Relaxed structures: Na2LiOCl

In Na2LiOCl, every Na atom was replaced by K, Rb or Cs. Each began in the structure of Na2LiOCl, and the atoms and the lattice relaxed within its symmetry.

Na2LiOCl (P4/mmm), relaxed in PBEsol (VASP):
{"group": "P4/mmm", "cell": {"a": 4.598, "c": 3.695}, "sites": [["Cl", "1c", 0.5, 0.5, 0], ["Li", "1a", 0, 0, 0], ["Na", "2e", 0, 0.5, 0.5], ["O", "1b", 0, 0, 0.5]]}

Na2LiOCl (P4/mmm), relaxed in LDA (GPAW):
{"group": "P4/mmm", "cell": {"a": 4.493, "c": 3.672}, "sites": [["Cl", "1c", 0.5, 0.5, 0], ["Li", "1a", 0, 0, 0], ["Na", "2e", 0, 0.5, 0.5], ["O", "1b", 0, 0, 0.5]]}

Na2LiOCl (P4/mmm), relaxed in MS0 (VASP):
{"group": "P4/mmm", "cell": {"a": 4.58, "c": 3.635}, "sites": [["Cl", "1c", 0.5, 0.5, 0], ["Li", "1a", 0, 0, 0], ["Na", "2e", 0, 0.5, 0.5], ["O", "1b", 0, 0, 0.5]]}

K2LiOCl (P4/mmm), relaxed in PBEsol (VASP):
{"group": "P4/mmm", "cell": {"a": 5.334, "c": 3.669}, "sites": [["Cl", "1c", 0.5, 0.5, 0], ["K", "2e", 0, 0.5, 0.5], ["Li", "1a", 0, 0, 0], ["O", "1b", 0, 0, 0.5]]}

K2LiOCl (P4/mmm), relaxed in LDA (GPAW):
{"group": "P4/mmm", "cell": {"a": 5.195, "c": 3.633}, "sites": [["Cl", "1c", 0.5, 0.5, 0], ["K", "2e", 0, 0.5, 0.5], ["Li", "1a", 0, 0, 0], ["O", "1b", 0, 0, 0.5]]}

K2LiOCl (P4/mmm), relaxed in MS0 (VASP):
{"group": "P4/mmm", "cell": {"a": 5.413, "c": 3.624}, "sites": [["Cl", "1c", 0.5, 0.5, 0], ["K", "2e", 0, 0.5, 0.5], ["Li", "1a", 0, 0, 0], ["O", "1b", 0, 0, 0.5]]}

Rb2LiOCl (P4/mmm), relaxed in PBEsol (VASP):
{"group": "P4/mmm", "cell": {"a": 5.646, "c": 3.679}, "sites": [["Cl", "1c", 0.5, 0.5, 0], ["Li", "1a", 0, 0, 0], ["O", "1b", 0, 0, 0.5], ["Rb", "2e", 0, 0.5, 0.5]]}

Rb2LiOCl (P4/mmm), relaxed in LDA (GPAW):
{"group": "P4/mmm", "cell": {"a": 5.524, "c": 3.636}, "sites": [["Cl", "1c", 0.5, 0.5, 0], ["Li", "1a", 0, 0, 0], ["O", "1b", 0, 0, 0.5], ["Rb", "2e", 0, 0.5, 0.5]]}

Rb2LiOCl (P4/mmm), relaxed in MS0 (VASP):
{"group": "P4/mmm", "cell": {"a": 5.745, "c": 3.644}, "sites": [["Cl", "1c", 0.5, 0.5, 0], ["Li", "1a", 0, 0, 0], ["O", "1b", 0, 0, 0.5], ["Rb", "2e", 0, 0.5, 0.5]]}

Cs2LiOCl (P4/mmm), relaxed in PBEsol (VASP):
{"group": "P4/mmm", "cell": {"a": 5.982, "c": 3.722}, "sites": [["Cl", "1c", 0.5, 0.5, 0], ["Cs", "2e", 0, 0.5, 0.5], ["Li", "1a", 0, 0, 0], ["O", "1b", 0, 0, 0.5]]}

Cs2LiOCl (P4/mmm), relaxed in LDA (GPAW):
{"group": "P4/mmm", "cell": {"a": 5.867, "c": 3.674}, "sites": [["Cl", "1c", 0.5, 0.5, 0], ["Cs", "2e", 0, 0.5, 0.5], ["Li", "1a", 0, 0, 0], ["O", "1b", 0, 0, 0.5]]}

Cs2LiOCl (P4/mmm), relaxed in MS0 (VASP):
{"group": "P4/mmm", "cell": {"a": 6.1, "c": 3.72}, "sites": [["Cl", "1c", 0.5, 0.5, 0], ["Cs", "2e", 0, 0.5, 0.5], ["Li", "1a", 0, 0, 0], ["O", "1b", 0, 0, 0.5]]}
